Tetragonal BaSb7O9 from first principles

BaSb7O9 was built from BaNb7O9 (P4/mmm) by replacing Nb by Sb.

Structure relaxed by r2SCAN in our DFT code. Relaxed separately: the hybrid HSE06 (our DFT code), PBEsol (our DFT code) and the machine-learned potential PET-OMAD-S.

Computing times, on virtual CPUs of a shared AMD EPYC server
Method | k-points | One run
r2SCAN (our DFT code) | 8×8×3 | 89 s on 1 CPU
r2SCAN (VASP) | 8×8×3 | not given
PBEsol (our DFT code) | 8×8×3 | 60 s on 1 CPU
r2SCAN (our DFT code, second run) | 8×8×3 | 52 s on 1 CPU
HSE06 (our DFT code) | 8×8×3 | 41 s on 12 CPUs
PET-OMAD-S | n/a | under 1 s on 1 CPU
One run is the wall time to compute the 17-atom cell from scratch, at fixed geometry with those k-points, plus any analysis of its bands, orbitals and charges, which differs between methods.

A machine-learned potential finds that this structure, once disturbed, distorts and gains at least 184 meV per atom. HSE06 tends to make a metal's bands too wide and its moments too large, so a GGA is often nearer to measurement. The density of states is a broadened average over interpolated bands, and can be 20% or more from the value at the Fermi level itself.

The crystal is tetragonal (P4/mmm). Its primitive cell in fractional coordinates:
a, b, c = 4.565, 4.565, 13.228 Å; α, β, γ = 90°, 90°, 90°
O 0.5 0.5 0
O 0 0.5 0.5
O 0.5 0 0.5
O 0 0 0.3151
O 0 0 0.6849
O 0 0.5 0.1427
O 0 0.5 0.8573
O 0.5 0 0.1427
O 0.5 0 0.8573
Sb 0.5 0.5 0.5
Sb 0.5 0.5 0.1482
Sb 0.5 0.5 0.8518
Sb 0 0.5 0.3215
Sb 0 0.5 0.6785
Sb 0.5 0 0.3215
Sb 0.5 0 0.6785
Ba 0 0 0

Property | r2SCAN | HSE06 | PBEsol | PET-OMAD-S
Formation energy (eV/atom) | −1.033 | −0.888 | −1.086 | n/a
Volume per atom (Å³) | 16.21 | 16.06 | 16.09 | 16.29
Density of states within 0.4 eV of E_F (states/eV per atom) | 0.14 | 0.12 | 0.15 | n/a
Highest phonon at Γ (cm⁻¹) | n/a | n/a | 686 | 654

It has no band gap in r2SCAN, and the states at the Fermi level are mainly Sb p and O p. It has none in HSE06 either.

At 0 K, PBEsol finds it unstable, with imaginary vibration at the zone centre (down to 283i cm⁻¹).